Relaxed structures from a DFT study of As on O's site in ZrSiO4 (I41/amd)

They can include metastable forms and reference structures, such as a clean host or a free molecule. Learned potentials proposed many of the starting structures, and made any amorphous part.

A periodic cell (AsO63Si16Zr16, charge -1), relaxed in HSE06:
96
Lattice="6.6226 -6.6226 5.988 6.6226 6.6226 5.988 -6.6226 -6.6226 5.988" pbc="T T T"
O 1.225 -1.772 2.648
O -1.275 -1.992 2.756
Si -0.01 -1.687 3.704
Zr 3.304 1.666 3.749
O 3.299 -2.84 4.121
O 3.309 -0.424 4.152
O -0.025 -0.418 4.735
O 0.061 -2.858 4.854
Si 3.319 -1.647 5.221
Zr -0.018 -4.945 5.254
O 4.422 -4.794 5.542
O -4.547 -4.973 5.631
O -2.118 -4.963 5.671
O 2.052 -4.954 5.661
O 2.106 1.635 5.688
O 4.532 1.651 5.656
O 4.537 -1.653 6.297
O 2.11 -1.641 6.296
Zr 6.711 4.709 6.616
Si -3.355 -4.966 6.728
Si 3.297 -4.955 6.716
Zr 0.008 -1.657 6.691
Zr 6.635 -1.632 6.712
Si 3.324 1.641 6.745
O 6.626 2.742 7.123
O -0.013 -6.176 7.157
O -0.012 -3.747 7.163
O 6.736 -3.584 7.207
O 6.602 0.387 7.17
As 6.011 -6.293 7.287
O -3.365 -6.176 7.815
O 3.169 -6.169 7.799
O -3.34 -3.743 7.792
O 3.33 -3.75 7.81
O 3.35 0.419 7.808
O 3.28 2.842 7.832
Zr -3.325 -8.279 8.224
Zr 3.359 -8.302 8.211
Si -0.004 -4.964 8.23
Zr 3.327 -1.658 8.222
Si 6.601 1.586 8.255
Si 6.618 -4.661 8.407
O -1.215 -8.277 8.642
O 1.228 -8.286 8.636
O -1.212 -1.681 8.608
O 1.231 -1.685 8.59
O 5.414 -1.648 8.686
O 7.863 -1.594 8.686
O -1.228 -4.987 9.294
O 1.209 -4.974 9.306
O 5.388 1.639 9.321
O 7.82 1.638 9.311
O 7.862 -4.754 9.436
O 5.413 -4.548 9.513
Si 0.01 -8.291 9.703
Zr 3.316 -4.953 9.733
Si 0.017 -1.686 9.665
Zr 3.29 1.659 9.734
Zr 9.907 1.67 9.726
Si 6.641 -1.61 9.751
O 3.376 -7.059 10.117
O 3.278 -2.869 10.144
O 9.926 -2.873 10.11
O 3.321 -0.441 10.142
O 3.233 -9.503 10.165
O 9.985 -0.44 10.176
O 0.029 -2.951 10.699
O 0.041 -0.493 10.729
O 0.003 -9.48 10.793
O 0.007 -7.06 10.766
O 6.615 -0.387 10.813
O 6.694 -2.784 10.878
Zr -0.029 -11.584 11.165
Si 3.317 -8.268 11.208
Zr -0.006 -5.023 11.193
Si 3.345 -1.656 11.211
Si 9.947 -1.687 11.217
Zr 6.619 -4.919 11.275
O 2.086 -4.995 11.634
O 4.512 -5.002 11.684
O 4.534 -8.29 12.278
O 2.106 -8.214 12.289
O 11.147 -1.87 12.276
O 2.135 -1.691 12.285
O 4.55 -1.649 12.292
O 8.735 -1.64 12.295
Si 3.289 -4.986 12.731
Zr 6.65 -1.632 12.727
O 6.616 -6.198 13.118
O 6.618 -3.757 13.149
O 3.283 -6.193 13.812
O 3.287 -3.758 13.79
Zr 3.314 -8.276 14.213
Si 6.618 -4.992 14.204
O 7.85 -5.013 15.247
O 5.392 -4.988 15.258

A periodic cell (AsO63Si16Zr16, charge +4, net moment 1 μB), relaxed in DD-RSH-CAM:
96
Lattice="6.6226 -6.6226 5.988 6.6226 6.6226 5.988 -6.6226 -6.6226 5.988" pbc="T T T"
O 1.146 -1.668 2.625
O -1.256 -1.86 2.716
Si -0.015 -1.738 3.754
Zr 3.385 1.629 3.765
O 3.231 -2.875 4.14
O 3.279 -0.463 4.159
O -0.035 -0.479 4.778
O 0.032 -2.906 4.858
Si 3.263 -1.673 5.228
Zr -0.024 -4.96 5.27
O 4.522 -4.822 5.59
O -4.583 -5.025 5.713
O -2.133 -4.977 5.669
O 2.081 -5.026 5.698
O 2.124 1.609 5.701
O 4.553 1.607 5.694
O 2.068 -1.654 6.328
O 4.486 -1.696 6.285
Zr 6.572 -1.618 6.64
Si 3.321 -4.836 6.663
Zr 6.657 4.703 6.728
Si -3.338 -4.987 6.759
Zr -0.011 -1.699 6.775
Si 3.338 1.602 6.758
O -0.009 -6.169 7.18
O 0.006 -3.759 7.185
O 6.674 -3.692 7.188
O 6.686 0.378 7.19
O 6.626 2.754 7.162
O 3.746 -6.14 7.699
As 5.568 -6.056 7.748
O -3.294 -6.194 7.832
O -3.312 -3.765 7.822
O 3.254 -3.763 7.841
O 3.309 0.418 7.846
O 3.332 2.808 7.843
Zr -3.332 -8.286 8.247
Zr 3.247 -1.63 8.235
Zr 3.277 -8.452 8.261
Si 0.017 -4.961 8.252
Si 6.628 1.568 8.273
O 5.353 -1.512 8.6
O -1.216 -8.275 8.656
O 1.196 -8.251 8.661
O 7.708 -2.064 8.691
O -1.206 -1.639 8.694
O 1.189 -1.622 8.698
Si 6.963 -3.772 8.776
O 5.52 -4.925 9.084
O -1.162 -4.959 9.347
O 1.255 -5.028 9.296
O 5.421 1.587 9.342
O 7.826 1.595 9.346
O 7.937 -4.883 9.354
Si -0.016 -8.257 9.724
Si 6.48 -1.583 9.716
Zr 9.925 1.645 9.687
Zr 3.245 -4.909 9.821
Si -0.004 -1.619 9.788
Zr 3.32 1.611 9.775
O 3.331 -7.078 10.1
O 3.243 -9.508 10.181
O 3.324 -2.87 10.169
O 9.96 -2.888 10.175
O 3.293 -0.457 10.183
O 9.901 -0.473 10.153
O 6.424 -3.115 10.32
O 0 -9.464 10.786
O -0.019 -7.06 10.797
O 0.03 -2.891 10.811
O 6.647 -0.548 10.878
O -0.018 -0.444 10.927
Zr 0.021 -11.507 11.115
Si 3.294 -8.263 11.232
Zr 0.004 -5.008 11.231
Si 9.934 -1.676 11.244
Zr 6.697 -5.125 11.307
Si 3.322 -1.663 11.253
O 4.541 -5.001 11.609
O 2.124 -4.968 11.651
O 4.522 -8.285 12.305
O 2.096 -8.235 12.327
O 2.11 -1.687 12.329
O 4.557 -1.693 12.296
O 8.721 -1.696 12.335
O 11.158 -1.686 12.33
Si 3.348 -4.991 12.727
Zr 6.609 -1.597 12.837
O 6.642 -6.185 13.147
O 6.648 -3.755 13.069
O 3.33 -6.198 13.803
O 3.328 -3.781 13.796
Zr 3.381 -8.309 14.227
Si 6.638 -4.94 14.189
O 5.435 -4.95 15.263
O 7.833 -4.937 15.285

A periodic cell (AsO63Si16Zr16, charge +3), relaxed in DD-RSH-CAM:
96
Lattice="6.6226 -6.6226 5.988 6.6226 6.6226 5.988 -6.6226 -6.6226 5.988" pbc="T T T"
O 1.136 -1.587 2.57
O -1.266 -1.309 2.778
Zr 3.319 1.652 3.73
Si 0.074 -1.571 3.775
O 3.311 -2.887 4.161
O 3.299 -0.467 4.153
O -0.022 -2.824 4.761
O 0.076 -0.373 4.834
Zr -0.006 -4.949 5.245
Si 3.323 -1.675 5.234
O 4.536 1.623 5.642
O -4.552 -5.023 5.669
O -2.119 -4.967 5.651
O 2.178 -5.008 5.672
O 4.656 -4.937 5.665
O 2.123 1.659 5.67
O 2.118 -1.689 6.309
O 4.535 -1.702 6.313
Zr 6.757 4.647 6.486
Si -3.325 -4.974 6.736
Si 3.405 -4.903 6.681
Zr 6.643 -1.656 6.749
Zr 0.002 -1.634 6.718
Si 3.334 1.608 6.724
O 0.022 -6.156 7.126
O 6.65 -3.82 7.132
O 0.019 -3.745 7.13
O 6.597 2.771 7.147
O 6.625 0.389 7.167
As 5.594 -6.563 7.589
O 3.815 -6.262 7.639
O -3.348 -6.179 7.817
O -3.317 -3.763 7.801
O 3.346 0.413 7.805
O 3.327 2.805 7.831
O 3.314 -3.836 7.857
Zr 3.176 -8.445 8.235
Zr -3.294 -8.274 8.247
Si 0.017 -4.955 8.209
Zr 3.325 -1.66 8.209
Si 6.629 1.582 8.252
Si 6.517 -4.643 8.478
O -1.224 -8.262 8.642
O 1.184 -8.261 8.635
O -1.199 -1.642 8.609
O 1.231 -1.63 8.599
O 5.435 -1.7 8.662
O 7.841 -1.662 8.651
O -1.192 -4.989 9.287
O 1.24 -5.029 9.274
O 5.417 1.646 9.313
O 7.83 1.643 9.33
O 7.801 -4.884 9.368
O 5.351 -4.57 9.561
Si -0.027 -8.268 9.709
Si 0.021 -1.637 9.654
Si 6.646 -1.619 9.74
Zr 3.351 1.613 9.735
Zr 9.926 1.624 9.712
Zr 3.265 -4.887 9.892
O 3.309 -9.477 10.13
O 3.244 -7.042 10.107
O 9.924 -2.886 10.127
O 3.341 -0.436 10.133
O 3.27 -2.835 10.158
O 10.006 -0.467 10.194
O 0.056 -2.931 10.66
O 0.02 -9.484 10.767
O -0.011 -7.089 10.802
O 0.04 -0.478 10.787
O 6.622 -0.396 10.793
O 6.698 -2.786 10.862
Zr 0.069 -11.505 11.049
Si 3.3 -8.243 11.204
Zr -0.031 -5.068 11.178
Si 9.96 -1.708 11.233
Si 3.354 -1.625 11.214
Zr 6.64 -4.893 11.33
O 4.479 -4.982 11.732
O 2.064 -4.94 11.684
O 2.097 -8.283 12.287
O 4.519 -8.235 12.266
O 11.156 -1.889 12.316
O 2.137 -1.657 12.276
O 4.537 -1.638 12.301
O 8.753 -1.635 12.329
Zr 6.609 -1.607 12.694
Si 3.267 -4.97 12.782
O 6.632 -6.155 13.143
O 6.637 -3.724 13.152
O 3.26 -6.18 13.846
O 3.262 -3.752 13.833
Zr 3.317 -8.296 14.212
Si 6.631 -4.948 14.195
O 5.43 -4.949 15.27
O 7.854 -4.938 15.258

A periodic cell (AsO63Si16Zr16, charge +2, net moment 1 μB), relaxed in DD-RSH-CAM:
96
Lattice="6.6226 -6.6226 5.988 6.6226 6.6226 5.988 -6.6226 -6.6226 5.988" pbc="T T T"
O 1.155 -1.648 2.607
O -1.284 -1.764 2.736
Si -0.007 -1.658 3.739
Zr 3.317 1.661 3.735
O 3.277 -2.86 4.15
O 3.307 -0.446 4.158
O 0.036 -2.856 4.827
O -0.024 -0.412 4.771
Si 3.311 -1.657 5.233
Zr -0.014 -4.953 5.269
O 4.57 -4.796 5.581
O -4.58 -5.026 5.685
O -2.14 -4.961 5.66
O 2.139 -5.024 5.7
O 2.118 1.633 5.667
O 4.532 1.632 5.652
O 2.111 -1.657 6.314
O 4.525 -1.688 6.309
Zr 6.697 4.646 6.598
Si -3.347 -4.968 6.741
Si 3.391 -4.872 6.67
Zr 0 -1.657 6.712
Zr 6.637 -1.629 6.728
Si 3.326 1.603 6.728
O -0.005 -6.164 7.145
O 6.614 2.739 7.147
O 0.014 -3.756 7.156
O 6.69 -3.681 7.154
O 6.607 0.389 7.178
As 5.714 -6.375 7.416
O 3.907 -6.209 7.603
O -3.353 -6.168 7.827
O -3.334 -3.754 7.802
O 3.343 0.41 7.812
O 3.305 2.799 7.827
O 3.299 -3.813 7.854
Zr 3.277 -8.445 8.229
Si 0.017 -4.966 8.227
Zr 3.314 -1.654 8.223
Zr -3.317 -8.269 8.253
Si 6.615 1.572 8.27
Si 6.538 -4.57 8.458
O -1.216 -8.274 8.639
O 1.21 -8.256 8.63
O -1.202 -1.667 8.625
O 1.223 -1.65 8.617
O 5.422 -1.685 8.682
O 7.842 -1.626 8.666
O -1.19 -4.977 9.305
O 1.252 -5.039 9.276
O 5.404 1.642 9.327
O 7.82 1.63 9.337
O 7.807 -4.847 9.368
O 5.36 -4.542 9.539
Si -0.004 -8.27 9.695
Si 0.016 -1.657 9.685
Si 6.641 -1.613 9.749
Zr 3.329 1.622 9.745
Zr 9.915 1.65 9.713
Zr 3.287 -4.888 9.878
O 3.311 -7.052 10.084
O 9.909 -2.876 10.126
O 3.321 -0.439 10.149
O 3.248 -9.499 10.156
O 3.253 -2.843 10.178
O 10.002 -0.448 10.186
O 0.056 -2.935 10.712
O 0.028 -9.479 10.76
O -0.009 -7.079 10.788
O 0.027 -0.477 10.786
O 6.612 -0.399 10.811
O 6.705 -2.788 10.867
Zr 0.028 -11.512 11.055
Si 3.303 -8.247 11.197
Zr -0.025 -5.052 11.19
Si 9.955 -1.69 11.222
Si 3.323 -1.629 11.236
Zr 6.636 -4.926 11.299
O 2.078 -4.966 11.675
O 4.487 -4.98 11.72
O 4.515 -8.262 12.271
O 2.1 -8.23 12.283
O 11.167 -1.869 12.277
O 2.11 -1.65 12.3
O 4.521 -1.646 12.31
O 8.77 -1.614 12.334
Zr 6.624 -1.622 12.709
Si 3.276 -4.974 12.774
O 6.632 -6.175 13.123
O 6.644 -3.751 13.137
O 3.276 -6.177 13.842
O 3.262 -3.755 13.825
Zr 3.315 -8.287 14.213
Si 6.632 -4.972 14.186
O 5.423 -4.963 15.249
O 7.844 -4.971 15.26

A periodic cell (AsO63Si16Zr16, charge +1), relaxed in DD-RSH-CAM:
96
Lattice="6.6226 -6.6226 5.988 6.6226 6.6226 5.988 -6.6226 -6.6226 5.988" pbc="T T T"
O 1.17 -1.695 2.623
O -1.281 -1.936 2.753
Si -0.021 -1.69 3.727
Zr 3.317 1.673 3.745
O 3.252 -2.825 4.124
O 3.318 -0.426 4.162
O -0.038 -0.432 4.753
O 0.056 -2.866 4.851
Si 3.311 -1.643 5.229
Zr -0.02 -4.958 5.276
O 4.489 -4.663 5.505
O -4.595 -5.017 5.691
O -2.151 -4.96 5.669
O 2.111 -5.031 5.716
O 2.121 1.635 5.676
O 4.535 1.639 5.66
O 4.524 -1.677 6.306
O 2.114 -1.648 6.31
Zr 6.69 4.653 6.644
Si -3.365 -4.961 6.743
Si 3.39 -4.864 6.66
Zr 0.004 -1.669 6.706
Zr 6.641 -1.627 6.724
Si 3.329 1.609 6.737
O 6.617 2.723 7.149
O -0.016 -6.175 7.156
O 0.005 -3.768 7.162
O 6.73 -3.609 7.218
O 6.605 0.385 7.183
As 5.818 -6.286 7.264
O 3.953 -6.18 7.554
O -3.361 -6.158 7.834
O -3.338 -3.745 7.805
O 3.344 0.41 7.813
O 3.299 2.803 7.833
O 3.297 -3.803 7.853
Zr 3.336 -8.428 8.226
Zr -3.323 -8.261 8.248
Si 0.021 -4.975 8.233
Zr 3.319 -1.652 8.226
Si 6.602 1.565 8.277
Si 6.563 -4.602 8.449
O -1.206 -8.281 8.643
O 1.224 -8.261 8.63
O -1.195 -1.689 8.622
O 1.229 -1.688 8.607
O 5.42 -1.664 8.695
O 7.858 -1.593 8.686
O -1.186 -4.977 9.311
O 1.265 -5.044 9.268
O 5.393 1.624 9.336
O 7.811 1.629 9.34
O 7.825 -4.834 9.396
O 5.379 -4.556 9.534
Si 0.012 -8.272 9.698
Si 0.027 -1.687 9.684
Zr 9.905 1.674 9.709
Si 6.646 -1.611 9.755
Zr 3.302 1.628 9.755
Zr 3.315 -4.891 9.857
O 3.339 -7.055 10.071
O 9.916 -2.861 10.13
O 3.229 -9.501 10.169
O 3.265 -2.847 10.185
O 3.312 -0.442 10.153
O 10.02 -0.431 10.192
O 0.061 -2.955 10.723
O 0.029 -9.464 10.779
O 0.002 -7.067 10.777
O 0.047 -0.501 10.755
O 6.615 -0.404 10.826
O 6.709 -2.792 10.869
Zr -0.035 -11.529 11.075
Si 3.307 -8.246 11.196
Zr -0.015 -5.048 11.198
Si 9.967 -1.674 11.225
Si 3.323 -1.629 11.241
Zr 6.639 -4.94 11.294
O 2.09 -4.974 11.663
O 4.497 -4.983 11.716
O 4.519 -8.264 12.269
O 2.109 -8.205 12.284
O 11.178 -1.871 12.276
O 2.112 -1.65 12.309
O 4.525 -1.642 12.312
O 8.784 -1.602 12.336
Zr 6.638 -1.633 12.718
Si 3.282 -4.975 12.766
O 6.636 -6.191 13.115
O 6.647 -3.763 13.137
O 3.279 -6.175 13.836
O 3.264 -3.754 13.814
Zr 3.321 -8.275 14.216
Si 6.637 -4.988 14.185
O 5.414 -4.975 15.233
O 7.846 -4.996 15.251

A periodic cell (AsO63Si16Zr16, net moment 1 μB), relaxed in DD-RSH-CAM:
96
Lattice="6.6226 -6.6226 5.988 6.6226 6.6226 5.988 -6.6226 -6.6226 5.988" pbc="T T T"
O -1.267 -1.87 2.717
O 1.213 -1.812 2.665
Si -0.014 -1.692 3.711
Zr 3.304 1.667 3.756
O 3.32 -2.86 4.149
O 3.294 -0.443 4.146
O -0.015 -0.43 4.737
O 0.012 -2.863 4.846
Si 3.308 -1.65 5.224
Zr -0.017 -4.952 5.27
O -4.552 -4.947 5.627
O 4.492 -4.89 5.597
O -2.135 -4.971 5.674
O 2.09 -4.979 5.677
O 2.112 1.632 5.695
O 4.527 1.639 5.656
O 2.101 -1.649 6.291
O 4.517 -1.64 6.301
Zr 6.651 4.62 6.603
Si -3.365 -4.963 6.728
Si 3.325 -4.954 6.723
Zr -0.007 -1.669 6.691
Zr 6.618 -1.609 6.713
Si 3.326 1.635 6.748
O 6.607 2.708 7.142
As 6.421 -6.274 7.243
O -0.016 -6.174 7.154
O -0.013 -3.766 7.156
O 6.661 -3.539 7.244
O 6.606 0.383 7.18
O -3.407 -6.17 7.811
O 3.404 -6.167 7.8
O -3.348 -3.756 7.803
O 3.316 -3.754 7.805
O 3.34 0.43 7.819
O 3.317 2.842 7.822
Zr -3.343 -8.291 8.228
Zr 3.333 -8.306 8.227
Si -0.01 -4.972 8.226
Zr 3.308 -1.657 8.223
Si 6.606 1.56 8.273
Si 6.609 -4.549 8.466
O -1.223 -8.276 8.63
O 1.204 -8.274 8.626
O -1.218 -1.7 8.594
O 1.207 -1.7 8.585
O 5.4 -1.622 8.697
O 7.842 -1.596 8.7
O -1.223 -4.994 9.291
O 1.208 -5.001 9.286
O 5.399 1.626 9.331
O 7.816 1.625 9.327
O 7.844 -4.691 9.469
O 5.384 -4.607 9.496
Si -0.008 -8.276 9.687
Zr 3.3 -4.954 9.747
Si -0.001 -1.694 9.653
Zr 3.304 1.65 9.736
Zr 9.91 1.653 9.731
Si 6.622 -1.597 9.755
O 3.32 -7.067 10.129
O 3.269 -2.865 10.145
O 9.947 -2.866 10.137
O 3.247 -9.495 10.155
O 3.281 -0.447 10.152
O 9.969 -0.446 10.162
O 0.007 -2.962 10.694
O 0.009 -0.503 10.701
O -0.007 -9.461 10.774
O -0.008 -7.064 10.759
O 6.609 -0.393 10.827
O 6.642 -2.78 10.868
Zr -0.015 -11.534 11.062
Si 3.296 -8.273 11.212
Zr -0.012 -5.055 11.178
Si 3.304 -1.66 11.216
Si 9.946 -1.668 11.22
Zr 6.614 -4.932 11.293
O 2.074 -4.987 11.645
O 4.489 -4.996 11.687
O 4.509 -8.282 12.276
O 2.092 -8.24 12.293
O 11.158 -1.767 12.28
O 2.091 -1.722 12.281
O 4.502 -1.644 12.299
O 8.745 -1.636 12.303
Si 3.276 -4.987 12.737
Zr 6.623 -1.63 12.714
O 6.612 -6.195 13.111
O 6.615 -3.763 13.13
O 3.269 -6.187 13.815
O 3.272 -3.772 13.803
Zr 3.302 -8.28 14.214
Si 6.613 -4.99 14.177
O 5.395 -4.978 15.231
O 7.834 -4.987 15.228

A periodic cell (AsO63Si16Zr16, charge -1), relaxed in DD-RSH-CAM:
96
Lattice="6.6226 -6.6226 5.988 6.6226 6.6226 5.988 -6.6226 -6.6226 5.988" pbc="T T T"
O 1.218 -1.801 2.663
O -1.278 -1.932 2.76
Si -0.01 -1.693 3.709
Zr 3.301 1.667 3.751
O 3.307 -2.837 4.128
O 3.301 -0.433 4.151
O -0.011 -0.435 4.744
O 0.039 -2.86 4.853
Si 3.316 -1.647 5.221
Zr -0.015 -4.949 5.261
O 4.424 -4.815 5.543
O -4.525 -4.943 5.613
O -2.121 -4.971 5.675
O 2.063 -4.964 5.672
O 2.116 1.637 5.696
O 4.528 1.642 5.657
O 2.112 -1.65 6.292
O 4.525 -1.643 6.297
Zr 6.694 4.705 6.608
Si -3.355 -4.966 6.725
Si 3.308 -4.956 6.716
Zr 0.003 -1.663 6.688
Zr 6.631 -1.621 6.715
Si 3.328 1.637 6.748
O 6.618 2.737 7.13
O -0.012 -6.173 7.163
O -0.013 -3.762 7.161
O 6.709 -3.546 7.249
O 6.611 0.396 7.172
As 6.152 -6.285 7.252
O -3.371 -6.17 7.81
O 3.24 -6.166 7.799
O -3.341 -3.755 7.795
O 3.334 -3.757 7.807
O 3.348 0.422 7.81
O 3.3 2.833 7.831
Zr -3.337 -8.283 8.224
Zr 3.354 -8.305 8.215
Si -0.005 -4.967 8.232
Zr 3.324 -1.659 8.221
Si 6.606 1.586 8.256
Si 6.624 -4.632 8.424
O -1.215 -8.276 8.64
O 1.213 -8.286 8.634
O -1.208 -1.693 8.597
O 1.22 -1.7 8.582
O 5.413 -1.621 8.693
O 7.853 -1.583 8.696
O -1.221 -4.986 9.294
O 1.207 -4.976 9.3
O 5.401 1.634 9.321
O 7.816 1.637 9.315
O 7.852 -4.725 9.461
O 5.418 -4.583 9.518
Si 0.002 -8.282 9.7
Zr 3.32 -4.956 9.735
Si 0.012 -1.696 9.652
Zr 3.299 1.657 9.735
Zr 9.912 1.666 9.728
Si 6.634 -1.598 9.754
O 3.344 -7.063 10.129
O 3.289 -2.865 10.139
O 9.93 -2.869 10.115
O 3.304 -0.45 10.148
O 3.243 -9.493 10.159
O 9.977 -0.453 10.172
O 0.019 -2.952 10.694
O 0.035 -0.505 10.699
O -0.002 -9.461 10.792
O 0.004 -7.06 10.761
O 6.615 -0.39 10.822
O 6.668 -2.774 10.872
Zr -0.017 -11.568 11.126
Si 3.308 -8.27 11.209
Zr -0.005 -5.031 11.19
Si 3.335 -1.663 11.211
Si 9.941 -1.688 11.218
Zr 6.619 -4.921 11.281
O 2.089 -4.986 11.64
O 4.502 -4.999 11.69
O 4.52 -8.287 12.275
O 2.107 -8.229 12.293
O 11.131 -1.855 12.278
O 2.134 -1.726 12.282
O 4.533 -1.646 12.292
O 8.733 -1.644 12.293
Si 3.286 -4.987 12.735
Zr 6.639 -1.631 12.724
O 6.619 -6.194 13.117
O 6.619 -3.765 13.141
O 3.279 -6.189 13.811
O 3.286 -3.77 13.797
Zr 3.31 -8.278 14.214
Si 6.62 -4.992 14.194
O 5.401 -4.987 15.243
O 7.847 -5.003 15.233

A periodic cell (AsO63Si16Zr16, charge +5), relaxed in HSE06:
96
Lattice="6.6226 -6.6226 5.988 6.6226 6.6226 5.988 -6.6226 -6.6226 5.988" pbc="T T T"
O 1.126 -1.614 2.567
O -1.301 -1.308 2.778
Zr 3.363 1.637 3.741
Si 0.056 -1.641 3.773
O 3.269 -2.897 4.142
O 3.278 -0.463 4.155
O -0.053 -2.907 4.738
O 0.079 -0.469 4.879
Zr -0.02 -4.975 5.226
Si 3.291 -1.683 5.229
O 2.105 -4.992 5.642
O -4.568 -5.03 5.696
O -2.108 -4.973 5.658
O 4.633 -4.921 5.743
O 4.554 1.633 5.653
O 2.122 1.664 5.697
O 2.081 -1.698 6.318
O 4.517 -1.705 6.291
Zr 6.789 4.719 6.573
Si 3.309 -4.847 6.665
Zr 6.632 -1.583 6.691
Si 3.358 1.615 6.741
Si -3.321 -4.982 6.752
Zr -0.003 -1.688 6.777
O 0.012 -3.747 7.128
O 6.654 0.455 7.108
O 0.016 -6.16 7.154
O 6.695 -3.733 7.227
O 6.576 2.843 7.184
O 3.574 -6.236 7.687
As 5.355 -6.407 7.754
O -3.278 -6.21 7.811
O -3.337 -3.763 7.828
O 3.311 0.421 7.822
O 3.387 2.827 7.833
O 3.258 -3.793 7.862
Si -0.001 -4.939 8.223
Zr 3.299 -1.636 8.198
Si 6.63 1.601 8.244
Zr 3.151 -8.466 8.273
Zr -3.303 -8.284 8.251
O 7.858 -1.569 8.61
O 5.401 -1.494 8.559
O -1.235 -8.259 8.666
O 1.17 -8.263 8.673
O -1.199 -1.627 8.667
O 1.229 -1.613 8.662
Si 6.755 -4.151 8.752
O 5.407 -5.166 9.054
O 7.876 -5.112 9.331
O -1.194 -4.951 9.31
O 1.229 -5.012 9.286
O 5.423 1.574 9.326
O 7.839 1.598 9.316
Si 6.605 -1.566 9.618
Si 0.019 -1.594 9.73
Zr 9.931 1.634 9.672
Si -0.046 -8.252 9.751
Zr 3.198 -4.917 9.825
Zr 3.343 1.604 9.755
O 3.314 -9.498 10.148
O 3.245 -7.05 10.11
O 6.521 -3.176 10.104
O 3.396 -2.872 10.134
O 9.939 -2.877 10.168
O 3.341 -0.446 10.154
O 9.982 -0.43 10.191
O 0.068 -2.888 10.749
O 0.001 -9.463 10.816
O -0.013 -7.04 10.801
O 6.632 -0.604 10.885
O 0.027 -0.427 10.89
Zr 0.063 -11.482 11.108
Si 3.313 -8.252 11.22
Zr -0.015 -5.005 11.207
Si 3.397 -1.661 11.212
Si 9.963 -1.664 11.249
Zr 6.721 -5.121 11.381
O 4.559 -4.984 11.593
O 2.106 -4.915 11.658
O 2.102 -8.272 12.294
O 4.545 -8.254 12.284
O 2.165 -1.681 12.279
O 4.597 -1.71 12.296
O 8.721 -1.716 12.329
O 11.196 -1.666 12.367
Si 3.358 -4.964 12.713
Zr 6.603 -1.567 12.824
O 6.645 -3.721 13.064
O 6.65 -6.168 13.195
O 3.353 -6.176 13.793
O 3.333 -3.752 13.789
Zr 3.341 -8.281 14.212
Si 6.638 -4.897 14.209
O 5.435 -4.904 15.294
O 7.86 -4.875 15.281

A periodic cell (AsO63Si16Zr16, charge +5), relaxed in DD-RSH-CAM:
96
Lattice="6.6226 -6.6226 5.988 6.6226 6.6226 5.988 -6.6226 -6.6226 5.988" pbc="T T T"
O 1.112 -1.621 2.57
Zr 3.36 1.641 3.742
Si 0.052 -1.634 3.774
O 3.272 -2.884 4.138
O 3.282 -0.467 4.154
O -0.047 -2.893 4.737
O 0.083 -0.473 4.882
Zr -0.016 -4.967 5.222
Si 3.293 -1.68 5.226
O 2.12 -4.987 5.644
O -4.561 -5.02 5.689
O -2.116 -4.972 5.657
O 4.629 -4.918 5.735
O 4.545 1.633 5.656
O 2.126 1.656 5.706
O 2.091 -1.698 6.315
O 4.51 -1.699 6.287
Zr 6.789 4.72 6.561
Si -3.324 -4.978 6.749
Si 3.322 -4.852 6.664
Zr 6.633 -1.58 6.692
Si 3.356 1.614 6.745
Zr -0.001 -1.694 6.777
O 0.011 -3.757 7.13
O 6.65 0.464 7.109
O 0.017 -6.155 7.151
O 6.693 -3.729 7.242
O 6.584 2.84 7.177
O 3.607 -6.228 7.687
As 5.353 -6.416 7.784
O -3.285 -6.198 7.809
O -3.336 -3.77 7.827
O 3.317 0.425 7.823
O 3.377 2.817 7.837
O 3.262 -3.808 7.861
Si -0.002 -4.943 8.223
Zr 3.303 -1.635 8.193
Si 6.632 1.607 8.242
Zr 3.147 -8.478 8.272
Zr -3.302 -8.278 8.253
O 7.85 -1.572 8.603
O 5.41 -1.502 8.552
O -1.225 -8.254 8.666
O 1.162 -8.269 8.67
O -1.19 -1.637 8.659
O 1.223 -1.619 8.655
O 5.314 -7.917 8.785
Si 6.753 -4.157 8.753
O 5.414 -5.168 9.047
O -1.19 -4.959 9.307
O 1.22 -5.011 9.288
O 5.433 1.581 9.324
O 7.833 1.602 9.315
O 7.872 -5.088 9.352
Si 6.606 -1.576 9.608
Si 0.02 -1.604 9.719
Zr 9.932 1.635 9.68
Si -0.044 -8.255 9.751
Zr 3.188 -4.908 9.839
Zr 3.348 1.599 9.756
O 3.308 -9.488 10.147
O 3.237 -7.052 10.111
O 6.524 -3.177 10.082
O 3.388 -2.865 10.137
O 9.941 -2.868 10.17
O 3.344 -0.452 10.155
O 9.983 -0.435 10.194
O 0.069 -2.887 10.745
O 0.004 -9.46 10.813
O -0.014 -7.049 10.8
O 6.626 -0.622 10.875
O 0.033 -0.444 10.874
Zr 0.061 -11.479 11.1
Si 3.311 -8.25 11.217
Zr -0.024 -5.016 11.204
Si 3.395 -1.66 11.213
Si 9.962 -1.662 11.251
Zr 6.73 -5.124 11.392
O 4.547 -4.983 11.602
O 2.11 -4.914 11.662
O 2.11 -8.269 12.291
O 4.536 -8.253 12.281
O 2.169 -1.688 12.278
O 4.588 -1.7 12.297
O 8.73 -1.707 12.334
O 11.186 -1.668 12.366
Si 3.354 -4.962 12.72
Zr 6.599 -1.563 12.822
O 6.646 -3.732 13.071
O 6.651 -6.161 13.193
O 3.349 -6.166 13.799
O 3.332 -3.757 13.794
Zr 3.338 -8.279 14.214
Si 6.641 -4.903 14.211
O 5.448 -4.905 15.293
O 7.852 -4.881 15.283
